Relaxed structures: NbW4Mo

A uniaxial stress strained NbW4Mo along [010]. Positive strain is tensile. Indices refer to the conventional cell of the ordered crystal (C2/m). On the hexagonal axes of the simpler crystal in which Nb and Mo aren't told apart, [010] is of the type <11-20>. The atoms and the rest of the lattice relaxed, so that the only stress is the imposed one.

NbW4Mo (C2/m), relaxed in vdW-DF2 (VASP):
{"group": "C2/m", "cell": {"a": 9.773, "b": 4.616, "c": 5.632, "beta": 125.13}, "sites": [["Mo", "2c", 0, 0, 0.5], ["Nb", "2a", 0, 0, 0], ["W", "4i", 0.1648, 0.5, 0.8323], ["W", "4i", 0.1686, 0.5, 0.3355]]}

NbW4Mo (C2/m), relaxed in HISS (our DFT code):
{"group": "C2/m", "cell": {"a": 9.515, "b": 4.486, "c": 5.467, "beta": 125.06}, "sites": [["Mo", "2c", 0, 0, 0.5], ["Nb", "2a", 0, 0, 0], ["W", "4i", 0.1643, 0.5, 0.8309], ["W", "4i", 0.1692, 0.5, 0.3354]]}

NbW4Mo (C2/m), relaxed in WC (SIESTA):
{"group": "C2/m", "cell": {"a": 9.52, "b": 4.497, "c": 5.486, "beta": 125.12}, "sites": [["Mo", "2c", 0, 0, 0.5], ["Nb", "2a", 0, 0, 0], ["W", "4i", 0.165, 0.5, 0.8317], ["W", "4i", 0.1684, 0.5, 0.3349]]}

NbW4Mo (C2/m), -3% uniaxial strain along [010], relaxed in r2SCAN (our DFT code):
{"group": "C2/m", "cell": {"a": 9.631, "b": 4.373, "c": 5.561, "beta": 125.04}, "sites": [["Mo", "2c", 0, 0, 0.5], ["Nb", "2a", 0, 0, 0], ["W", "4i", 0.165, 0.5, 0.4983], ["W", "4i", 0.1688, 0.5, 0.0019]]}

NbW4Mo (C2/m), -3% uniaxial strain along [010], relaxed in PBEsol (our DFT code):
{"group": "C2/m", "cell": {"a": 9.58, "b": 4.35, "c": 5.531, "beta": 125.1}, "sites": [["Mo", "2c", 0, 0, 0.5], ["Nb", "2a", 0, 0, 0], ["W", "4i", 0.1653, 0.5, 0.4987], ["W", "4i", 0.1684, 0.5, 0.0016]]}

NbW4Mo (C2/m), -3% uniaxial strain along [010], relaxed in vdW-DF2 (VASP):
{"group": "C2/m", "cell": {"a": 9.866, "b": 4.477, "c": 5.692, "beta": 125.1}, "sites": [["Mo", "2c", 0, 0, 0.5], ["Nb", "2a", 0, 0, 0], ["W", "4i", 0.1651, 0.5, 0.4979], ["W", "4i", 0.1687, 0.5, 0.0016]]}

NbW4Mo (C2/m), -3% uniaxial strain along [010], relaxed in HSE06 (our DFT code):
{"group": "C2/m", "cell": {"a": 9.594, "b": 4.358, "c": 5.541, "beta": 124.97}, "sites": [["Mo", "2c", 0, 0, 0.5], ["Nb", "2a", 0, 0, 0], ["W", "4i", 0.1648, 0.5, 0.4984], ["W", "4i", 0.1689, 0.5, 0.0023]]}

NbW4Mo (C2/m), -3% uniaxial strain along [010], relaxed in WC (SIESTA):
{"group": "C2/m", "cell": {"a": 9.608, "b": 4.362, "c": 5.547, "beta": 125.08}, "sites": [["Mo", "2c", 0, 0, 0.5], ["Nb", "2a", 0, 0, 0], ["W", "4i", 0.1653, 0.5, 0.4988], ["W", "4i", 0.1685, 0.5, 0.0018]]}

NbW4Mo (C2/m), -1.5% uniaxial strain along [010], relaxed in r2SCAN (our DFT code):
{"group": "C2/m", "cell": {"a": 9.592, "b": 4.441, "c": 5.532, "beta": 125.14}, "sites": [["Mo", "2c", 0, 0, 0.5], ["Nb", "2a", 0, 0, 0], ["W", "4i", 0.1649, 0.5, 0.498], ["W", "4i", 0.1687, 0.5, 0.002]]}

NbW4Mo (C2/m), -1.5% uniaxial strain along [010], relaxed in PBEsol (our DFT code):
{"group": "C2/m", "cell": {"a": 9.539, "b": 4.417, "c": 5.501, "beta": 125.16}, "sites": [["Mo", "2c", 0, 0, 0.5], ["Nb", "2a", 0, 0, 0], ["W", "4i", 0.1651, 0.5, 0.4985], ["W", "4i", 0.1684, 0.5, 0.0017]]}

NbW4Mo (C2/m), -1.5% uniaxial strain along [010], relaxed in vdW-DF2 (VASP):
{"group": "C2/m", "cell": {"a": 9.821, "b": 4.547, "c": 5.662, "beta": 125.16}, "sites": [["Mo", "2c", 0, 0, 0.5], ["Nb", "2a", 0, 0, 0], ["W", "4i", 0.165, 0.5, 0.4976], ["W", "4i", 0.1686, 0.5, 0.0016]]}

NbW4Mo (C2/m), -1.5% uniaxial strain along [010], relaxed in HSE06 (our DFT code):
{"group": "C2/m", "cell": {"a": 9.562, "b": 4.425, "c": 5.508, "beta": 125.01}, "sites": [["Mo", "2c", 0, 0, 0.5], ["Nb", "2a", 0, 0, 0], ["W", "4i", 0.1647, 0.5, 0.4982], ["W", "4i", 0.1688, 0.5, 0.0023]]}

NbW4Mo (C2/m), -1.5% uniaxial strain along [010], relaxed in WC (SIESTA):
{"group": "C2/m", "cell": {"a": 9.567, "b": 4.43, "c": 5.516, "beta": 125.16}, "sites": [["Mo", "2c", 0, 0, 0.5], ["Nb", "2a", 0, 0, 0], ["W", "4i", 0.1651, 0.5, 0.4985], ["W", "4i", 0.1684, 0.5, 0.0018]]}

NbW4Mo (C2/m), +1.5% uniaxial strain along [010], relaxed in r2SCAN (our DFT code):
{"group": "C2/m", "cell": {"a": 9.494, "b": 4.576, "c": 5.476, "beta": 125.01}, "sites": [["Mo", "2c", 0, 0, 0.5], ["Nb", "2a", 0, 0, 0], ["W", "4i", 0.1646, 0.5, 0.8316], ["W", "4i", 0.1686, 0.5, 0.3352]]}

NbW4Mo (C2/m), +1.5% uniaxial strain along [010], relaxed in PBEsol (our DFT code):
{"group": "C2/m", "cell": {"a": 9.442, "b": 4.552, "c": 5.444, "beta": 125.01}, "sites": [["Mo", "2c", 0, 0, 0.5], ["Nb", "2a", 0, 0, 0], ["W", "4i", 0.1649, 0.5, 0.8317], ["W", "4i", 0.1683, 0.5, 0.3349]]}

NbW4Mo (C2/m), +1.5% uniaxial strain along [010], relaxed in vdW-DF2 (VASP):
{"group": "C2/m", "cell": {"a": 9.722, "b": 4.685, "c": 5.605, "beta": 125.03}, "sites": [["Mo", "2c", 0, 0, 0.5], ["Nb", "2a", 0, 0, 0], ["W", "4i", 0.1647, 0.5, 0.8322], ["W", "4i", 0.1685, 0.5, 0.3353]]}

NbW4Mo (C2/m), +1.5% uniaxial strain along [010], relaxed in HSE06 (our DFT code):
{"group": "C2/m", "cell": {"a": 9.475, "b": 4.56, "c": 5.454, "beta": 124.94}, "sites": [["Mo", "2c", 0, 0, 0.5], ["Nb", "2a", 0, 0, 0], ["W", "4i", 0.1645, 0.5, 0.8313], ["W", "4i", 0.1688, 0.5, 0.3351]]}

NbW4Mo (C2/m), +1.5% uniaxial strain along [010], relaxed in WC (SIESTA):
{"group": "C2/m", "cell": {"a": 9.471, "b": 4.565, "c": 5.459, "beta": 125.01}, "sites": [["Mo", "2c", 0, 0, 0.5], ["Nb", "2a", 0, 0, 0], ["W", "4i", 0.1649, 0.5, 0.8317], ["W", "4i", 0.1683, 0.5, 0.3348]]}

NbW4Mo (C2/m), +3% uniaxial strain along [010], relaxed in r2SCAN (our DFT code):
{"group": "C2/m", "cell": {"a": 9.443, "b": 4.644, "c": 5.45, "beta": 124.85}, "sites": [["Mo", "2c", 0, 0, 0.5], ["Nb", "2a", 0, 0, 0], ["W", "4i", 0.1644, 0.5, 0.8315], ["W", "4i", 0.1686, 0.5, 0.335]]}

NbW4Mo (C2/m), +3% uniaxial strain along [010], relaxed in PBEsol (our DFT code):
{"group": "C2/m", "cell": {"a": 9.393, "b": 4.619, "c": 5.419, "beta": 124.88}, "sites": [["Mo", "2c", 0, 0, 0.5], ["Nb", "2a", 0, 0, 0], ["W", "4i", 0.1648, 0.5, 0.8317], ["W", "4i", 0.1683, 0.5, 0.3347]]}

NbW4Mo (C2/m), +3% uniaxial strain along [010], relaxed in vdW-DF2 (VASP):
{"group": "C2/m", "cell": {"a": 9.672, "b": 4.754, "c": 5.58, "beta": 124.91}, "sites": [["Mo", "2c", 0, 0, 0.5], ["Nb", "2a", 0, 0, 0], ["W", "4i", 0.1645, 0.5, 0.8322], ["W", "4i", 0.1684, 0.5, 0.3352]]}

NbW4Mo (C2/m), +3% uniaxial strain along [010], relaxed in HSE06 (our DFT code):
{"group": "C2/m", "cell": {"a": 9.42, "b": 4.628, "c": 5.431, "beta": 124.79}, "sites": [["Mo", "2c", 0, 0, 0.5], ["Nb", "2a", 0, 0, 0], ["W", "4i", 0.1643, 0.5, 0.8312], ["W", "4i", 0.1689, 0.5, 0.335]]}

NbW4Mo (C2/m), +3% uniaxial strain along [010], relaxed in HISS (our DFT code):
{"group": "C2/m", "cell": {"a": 9.401, "b": 4.62, "c": 5.421, "beta": 124.78}, "sites": [["Mo", "2c", 0, 0, 0.5], ["Nb", "2a", 0, 0, 0], ["W", "4i", 0.1639, 0.5, 0.8308], ["W", "4i", 0.1692, 0.5, 0.3351]]}

NbW4Mo (C2/m), +3% uniaxial strain along [010], relaxed in WC (SIESTA):
{"group": "C2/m", "cell": {"a": 9.42, "b": 4.632, "c": 5.434, "beta": 124.88}, "sites": [["Mo", "2c", 0, 0, 0.5], ["Nb", "2a", 0, 0, 0], ["W", "4i", 0.1648, 0.5, 0.8317], ["W", "4i", 0.1683, 0.5, 0.3346]]}

NbW4Mo (C2/m), +3% uniaxial strain along [010], other dimensions held, relaxed in r2SCAN (our DFT code):
{"group": "C2/m", "cell": {"a": 9.548, "b": 4.644, "c": 5.504, "beta": 125.14}, "sites": [["Mo", "2c", 0, 0, 0.5], ["Nb", "2a", 0, 0, 0], ["W", "4i", 0.1644, 0.5, 0.8317], ["W", "4i", 0.1686, 0.5, 0.3353]]}

NbW4Mo (C2/m), +3% uniaxial strain along [010], other dimensions held, relaxed in PBEsol (our DFT code):
{"group": "C2/m", "cell": {"a": 9.492, "b": 4.619, "c": 5.471, "beta": 125.12}, "sites": [["Mo", "2c", 0, 0, 0.5], ["Nb", "2a", 0, 0, 0], ["W", "4i", 0.1647, 0.5, 0.8318], ["W", "4i", 0.1684, 0.5, 0.335]]}

NbW4Mo (C2/m), +3% uniaxial strain along [010], other dimensions held, relaxed in vdW-DF2 (VASP):
{"group": "C2/m", "cell": {"a": 9.773, "b": 4.754, "c": 5.633, "beta": 125.13}, "sites": [["Mo", "2c", 0, 0, 0.5], ["Nb", "2a", 0, 0, 0], ["W", "4i", 0.1645, 0.5, 0.8323], ["W", "4i", 0.1685, 0.5, 0.3354]]}

NbW4Mo (C2/m), +3% uniaxial strain along [010], other dimensions held, relaxed in HSE06 (our DFT code):
{"group": "C2/m", "cell": {"a": 9.53, "b": 4.628, "c": 5.48, "beta": 125.09}, "sites": [["Mo", "2c", 0, 0, 0.5], ["Nb", "2a", 0, 0, 0], ["W", "4i", 0.1642, 0.5, 0.8314], ["W", "4i", 0.1689, 0.5, 0.3352]]}

NbW4Mo (C2/m), +3% uniaxial strain along [010], other dimensions held, relaxed in WC (SIESTA):
{"group": "C2/m", "cell": {"a": 9.521, "b": 4.632, "c": 5.486, "beta": 125.12}, "sites": [["Mo", "2c", 0, 0, 0.5], ["Nb", "2a", 0, 0, 0], ["W", "4i", 0.1648, 0.5, 0.8318], ["W", "4i", 0.1683, 0.5, 0.3348]]}
